Relaxed structures: ScLaBiAlO6

In ScLaBiAlO6, one Al atom in 4 was replaced by Zn or Sn. All runs used one cell of 40 atoms, in which the atoms and the lattice relaxed.

Zn substituting for Al in ScLaBiAlO6 (R3), 1 in 4, spin-polarized, relaxed in LDA (VASP):
{"group": "R3", "cell": {"a": 11.032, "c": 13.559}, "sites": [["Al", "9b", 0.0006, 0.5006, 0.2156], ["Bi", "3a", 0, 0, 0.4922], ["Bi", "9b", 0.1628, 0.3353, 0.8242], ["La", "3a", 0, 0, 0.9785], ["La", "9b", 0.1703, 0.3444, 0.3073], ["O", "9b", 0.0062, 0.7167, 0.9459], ["O", "9b", 0.018, 0.7967, 0.4565], ["O", "9b", 0.0252, 0.8665, 0.1229], ["O", "9b", 0.0547, 0.3831, 0.1444], ["O", "9b", 0.0643, 0.1655, 0.6217], ["O", "9b", 0.1213, 0.4433, 0.6321], ["O", "9b", 0.1805, 0.1103, 0.7976], ["O", "9b", 0.1811, 0.0441, 0.2834], ["Sc", "3a", 0, 0, 0.725], ["Sc", "9b", 0.1655, 0.8309, 0.0527], ["Zn", "3a", 0, 0, 0.2184]]}

Sn substituting for Al in ScLaBiAlO6 (R3), 1 in 4, relaxed in LDA (VASP):
{"group": "R3", "cell": {"a": 11.101, "c": 13.478}, "sites": [["Al", "9b", 0.1661, 0.8322, 0.1157], ["Bi", "3a", 0, 0, 0.5323], ["Bi", "9b", 0.1668, 0.3476, 0.8483], ["La", "3a", 0, 0, 0.0326], ["La", "9b", 0.0195, 0.5106, 0.0266], ["O", "9b", 0.0023, 0.2792, 0.5227], ["O", "9b", 0.0052, 0.2172, 0.0383], ["O", "9b", 0.0384, 0.179, 0.7152], ["O", "9b", 0.0507, 0.6741, 0.7194], ["O", "9b", 0.0674, 0.8906, 0.1993], ["O", "9b", 0.1287, 0.6824, 0.2068], ["O", "9b", 0.1574, 0.1322, 0.8772], ["O", "9b", 0.1825, 0.073, 0.3626], ["Sc", "3a", 0, 0, 0.2844], ["Sc", "9b", 0.1652, 0.8316, 0.6146], ["Sn", "3a", 0, 0, 0.7834]]}
